Crystal record: TaNbWZn (I4/mmm)

This crystal was built from Nb2MoZn (P4/mmm) by replacing Mo by W, then replacing 50% of the Nb by Ta in an ordered pattern.

Method
We optimised the atoms and lattice with plane-wave r2SCAN, keeping the symmetry. For comparison we relaxed it with the hybrid HSE06, PBEsol and the machine-learned potential PET-OMat-S.

Computing times, on virtual CPUs of a shared AMD EPYC server
Method | k-points | One run
r2SCAN | 9×9×9 | 74 s on 1 CPU
PBEsol | 9×9×9 | 54 s on 1 CPU
r2SCAN+SOC | 9×9×9 | 2.3 min on 2 CPUs
HSE06 | 7×7×7 | 1.7 min on 6 CPUs
PET-OMat-S | n/a | under 1 s on 1 CPU
One run is the wall time to compute the 8-atom cell from scratch, at fixed geometry with those k-points, plus any analysis of its bands, orbitals and charges, which differs between methods.

HSE06 tends to make a metal's bands too wide and its moments too large, so a GGA is often nearer to measurement. The density of states is a broadened average over interpolated bands, and can be 20% or more from the value at the Fermi level itself.

Structure
The crystal is tetragonal (I4/mmm). Its primitive cell in fractional coordinates:
a, b, c = 4.643, 4.643, 6.923 Å; α, β, γ = 109.59°, 109.59°, 90°
Zn 0.25 0.75 0.5
Zn 0.75 0.25 0.5
Ta 0.1239 0.1239 0.2479
Ta 0.8761 0.8761 0.7521
Nb 0.6255 0.6255 0.2509
Nb 0.3745 0.3745 0.7491
W 0 0.5 0
W 0.5 0 0

Stability
At 0 K, r2SCAN finds no imaginary vibration at the zone centre.

Properties
Property | r2SCAN | HSE06 | PBEsol | PET-OMat-S
Formation energy (eV/atom) | −0.041 | −0.038 | −0.025 | −0.008
Volume per atom (Å³) | 16.42 | 16.46 | 16.11 | 16.77
Bulk modulus (GPa) | n/a | 196 | 205 | 181
Density of states within 0.4 eV of E_F (states/eV per atom) | 0.48 | 0.35 | 0.51 | n/a
Shear modulus (GPa) | n/a | 97 | 93 | 79
Debye temperature from elasticity (K) | n/a | 353 | 346 | 322

It has no band gap in r2SCAN. It has none in HSE06 either.